Hexagonal CdIn2HfO6 from first principles

CdIn2HfO6 was derived from MgIn2GeO6 (P-6m2; itself made from InGaO3 by substitution) by replacing Ge by Hf, then replacing Mg by Cd.

We optimised the atoms and lattice with plane-wave PBE in VASP, keeping the symmetry. For comparison we relaxed it with the machine-learned potential SevenNet-l3i5.

Computing times, on virtual CPUs of a shared server
Method | k-points | One run
PBE (VASP) | 10×10×3 | 5.2 min on 1 CPU
r2SCAN (VASP) | 10×10×3 | 4.6 min on 4 CPUs
SevenNet-l3i5 | n/a | under 1 s on 1 CPU
One run is the wall time to compute the 10-atom cell from scratch, at fixed geometry with those k-points, plus any analysis of its bands, orbitals and charges, which differs between methods.

A machine-learned potential finds that this structure, once disturbed, distorts and gains at least 115 meV per atom. The density of states is a broadened average over interpolated bands, and can be 20% or more from the value at the Fermi level itself.

data_CdIn2HfO6
_symmetry_space_group_name_H-M 'P-6m2'
_symmetry_Int_Tables_number 187
_cell_length_a 3.565
_cell_length_b 3.565
_cell_length_c 13.085
_cell_angle_alpha 90
_cell_angle_beta 90
_cell_angle_gamma 120
loop_
_atom_site_label
_atom_site_fract_x
_atom_site_fract_y
_atom_site_fract_z
O1 0.3333 0.6667 0.1542
O2 0.6667 0.3333 0.3073
O3 0 0 0
O4 0 0 0.5
Cd1 0.6667 0.3333 0.5
Hf1 0.3333 0.6667 0
In1 0 0 0.2543

At 0 K, SevenNet-l3i5 finds it unstable, with imaginary vibration at the zone centre (down to 150i cm⁻¹).

Method | Formation energy (eV/atom) | Volume per atom (Å³) | Bulk modulus (GPa) | Density of states at E_F (states/eV per atom)
PBE | −1.795 | 14.40 | n/a | 0.11
SevenNet-l3i5 | −1.803 | 14.27 | 118 | n/a

It has no band gap in PBE, and the states at the Fermi level are mainly O p and Hf d.